Relaxed structures: V2OH2F2

Shear strain was applied to V2OH2F2 between [010] and [001]. The strain is the decrease of the right angle between them, in hundredths of a radian. Indices refer to the conventional cell of the ordered crystal (C2/c). Only the atoms relaxed in the strained cells.

V2OH2F2 (C2/c), spin-polarized, relaxed in HSE06:
{"group": "C2/c", "cell": {"a": 12.621, "b": 4.765, "c": 5.25, "beta": 102.13}, "sites": [["F", "8f", 0.2029, 0.0658, 0.6267], ["H", "8f", 0.1162, 0.4244, 0.9585], ["O", "4e", 0, 0.1843, 0.25], ["V", "8f", 0.1371, 0.2734, 0.278]]}

V2OH2F2 (C2/c), +1.2% shear strain between [010] and [001], spin-polarized, relaxed in HSE06:
{"group": "P-1", "cell": {"a": 4.765, "b": 5.252, "c": 6.739, "alpha": 101.02, "beta": 110.56, "gamma": 90.69}, "sites": [["F", "2i", 0.1376, 0.1273, 0.4064], ["F", "2i", 0.2685, 0.6265, 0.4052], ["H", "2i", 0.3057, 0.5427, 0.768], ["H", "2i", 0.4572, 0.0399, 0.7665], ["O", "2i", 0.1845, 0.2494, 0.0002], ["V", "2i", 0.1361, 0.222, 0.7259], ["V", "2i", 0.4113, 0.2785, 0.2743]]}

V2OH2F2 (C2/c), +1.2% shear strain between [010] and [001], spin-polarized, relaxed in PBEsol:
{"group": "P-1", "cell": {"a": 4.729, "b": 5.111, "c": 6.731, "alpha": 100.09, "beta": 110.43, "gamma": 90.69}, "sites": [["F", "2i", 0.1257, 0.1355, 0.4034], ["F", "2i", 0.278, 0.635, 0.402], ["H", "2i", 0.2823, 0.5467, 0.7617], ["H", "2i", 0.4727, 0.0425, 0.7615], ["O", "2i", 0.2121, 0.2504, 0.0005], ["V", "2i", 0.1411, 0.2122, 0.7249], ["V", "2i", 0.4178, 0.2888, 0.2758]]}

V2OH2F2 (C2/c), +1.2% shear strain between [010] and [001], spin-polarized, relaxed in r2SCAN:
{"group": "P-1", "cell": {"a": 4.744, "b": 5.184, "c": 6.76, "alpha": 100.49, "beta": 110.41, "gamma": 90.69}, "sites": [["F", "2i", 0.1269, 0.1353, 0.4053], ["F", "2i", 0.2785, 0.6344, 0.4039], ["H", "2i", 0.2949, 0.5388, 0.7638], ["H", "2i", 0.4634, 0.0358, 0.7631], ["O", "2i", 0.1974, 0.2497, 0.0004], ["V", "2i", 0.1367, 0.2135, 0.7261], ["V", "2i", 0.4124, 0.287, 0.2747]]}

V2OH2F2 (C2/c), +1.2% shear strain between [010] and [001], spin-polarized, relaxed in r2SCAN+rVV10:
{"group": "P-1", "cell": {"a": 4.706, "b": 5.143, "c": 6.754, "alpha": 100.82, "beta": 110.25, "gamma": 90.69}, "sites": [["F", "2i", 0.1262, 0.1366, 0.4065], ["F", "2i", 0.2802, 0.6357, 0.4051], ["H", "2i", 0.2909, 0.5464, 0.7667], ["H", "2i", 0.4703, 0.0432, 0.766], ["O", "2i", 0.1941, 0.2501, 0.0005], ["V", "2i", 0.1368, 0.2159, 0.7267], ["V", "2i", 0.4118, 0.2846, 0.274]]}

V2OH2F2 (C2/c), +2.4% shear strain between [010] and [001], spin-polarized, relaxed in HSE06:
{"group": "P-1", "cell": {"a": 4.765, "b": 5.253, "c": 6.734, "alpha": 100.78, "beta": 110.44, "gamma": 91.38}, "sites": [["F", "2i", 0.1381, 0.1277, 0.4071], ["F", "2i", 0.2685, 0.6262, 0.4046], ["H", "2i", 0.3036, 0.5442, 0.7686], ["H", "2i", 0.4548, 0.0387, 0.7661], ["O", "2i", 0.1847, 0.249, 0.0004], ["V", "2i", 0.1356, 0.2221, 0.7261], ["V", "2i", 0.412, 0.2786, 0.2745]]}

V2OH2F2 (C2/c), +2.4% shear strain between [010] and [001], spin-polarized, relaxed in PBEsol:
{"group": "P-1", "cell": {"a": 4.729, "b": 5.111, "c": 6.726, "alpha": 99.86, "beta": 110.32, "gamma": 91.38}, "sites": [["F", "2i", 0.1266, 0.1358, 0.4041], ["F", "2i", 0.2783, 0.6348, 0.4013], ["H", "2i", 0.2792, 0.5487, 0.7618], ["H", "2i", 0.4694, 0.0404, 0.7613], ["O", "2i", 0.2124, 0.2507, 0.0009], ["V", "2i", 0.1406, 0.2127, 0.7253], ["V", "2i", 0.4187, 0.2893, 0.2762]]}

V2OH2F2 (C2/c), +2.4% shear strain between [010] and [001], spin-polarized, relaxed in r2SCAN:
{"group": "P-1", "cell": {"a": 4.744, "b": 5.184, "c": 6.755, "alpha": 100.25, "beta": 110.29, "gamma": 91.38}, "sites": [["F", "2i", 0.1277, 0.1357, 0.4061], ["F", "2i", 0.2786, 0.6341, 0.4031], ["H", "2i", 0.2923, 0.5404, 0.7641], ["H", "2i", 0.4608, 0.0342, 0.7627], ["O", "2i", 0.1978, 0.2495, 0.0009], ["V", "2i", 0.1362, 0.2137, 0.7264], ["V", "2i", 0.4133, 0.2873, 0.275]]}

V2OH2F2 (C2/c), +2.4% shear strain between [010] and [001], spin-polarized, relaxed in r2SCAN+rVV10:
{"group": "P-1", "cell": {"a": 4.707, "b": 5.143, "c": 6.749, "alpha": 100.59, "beta": 110.13, "gamma": 91.38}, "sites": [["F", "2i", 0.1269, 0.137, 0.4072], ["F", "2i", 0.2803, 0.6353, 0.4044], ["H", "2i", 0.2885, 0.5481, 0.7671], ["H", "2i", 0.4676, 0.0416, 0.7656], ["O", "2i", 0.1945, 0.2499, 0.001], ["V", "2i", 0.1363, 0.2162, 0.727], ["V", "2i", 0.4127, 0.2849, 0.2743]]}

V2OH2F2 (C2/c), +3.6% shear strain between [010] and [001], spin-polarized, relaxed in HSE06:
{"group": "P-1", "cell": {"a": 4.766, "b": 5.253, "c": 6.729, "alpha": 100.54, "beta": 110.32, "gamma": 92.06}, "sites": [["F", "2i", 0.1388, 0.1283, 0.4078], ["F", "2i", 0.2684, 0.626, 0.404], ["H", "2i", 0.3022, 0.5451, 0.7696], ["H", "2i", 0.4523, 0.0369, 0.766], ["O", "2i", 0.1846, 0.2489, 0.0007], ["V", "2i", 0.1351, 0.2221, 0.7263], ["V", "2i", 0.4127, 0.2788, 0.2745]]}

V2OH2F2 (C2/c), +3.6% shear strain between [010] and [001], spin-polarized, relaxed in PBEsol:
{"group": "P-1", "cell": {"a": 4.729, "b": 5.112, "c": 6.721, "alpha": 99.62, "beta": 110.2, "gamma": 92.06}, "sites": [["F", "2i", 0.1275, 0.1361, 0.4048], ["F", "2i", 0.2786, 0.6346, 0.4006], ["H", "2i", 0.2761, 0.5506, 0.762], ["H", "2i", 0.4661, 0.0383, 0.7611], ["O", "2i", 0.2128, 0.251, 0.0014], ["V", "2i", 0.1402, 0.2132, 0.7257], ["V", "2i", 0.4196, 0.2898, 0.2765]]}

V2OH2F2 (C2/c), +3.6% shear strain between [010] and [001], spin-polarized, relaxed in r2SCAN:
{"group": "P-1", "cell": {"a": 4.744, "b": 5.185, "c": 6.75, "alpha": 100.02, "beta": 110.17, "gamma": 92.06}, "sites": [["F", "2i", 0.1284, 0.1362, 0.4069], ["F", "2i", 0.2788, 0.6337, 0.4025], ["H", "2i", 0.2898, 0.542, 0.7645], ["H", "2i", 0.4583, 0.0328, 0.7625], ["O", "2i", 0.1981, 0.2493, 0.0014], ["V", "2i", 0.1358, 0.2139, 0.7268], ["V", "2i", 0.4143, 0.2875, 0.2754]]}

V2OH2F2 (C2/c), +3.6% shear strain between [010] and [001], spin-polarized, relaxed in r2SCAN+rVV10:
{"group": "P-1", "cell": {"a": 4.707, "b": 5.143, "c": 6.744, "alpha": 100.35, "beta": 110.02, "gamma": 92.06}, "sites": [["F", "2i", 0.1275, 0.1375, 0.4079], ["F", "2i", 0.2803, 0.6349, 0.4038], ["H", "2i", 0.2859, 0.5498, 0.7674], ["H", "2i", 0.4651, 0.0401, 0.7652], ["O", "2i", 0.1949, 0.2497, 0.0014], ["V", "2i", 0.1359, 0.2165, 0.7273], ["V", "2i", 0.4136, 0.2853, 0.2746]]}
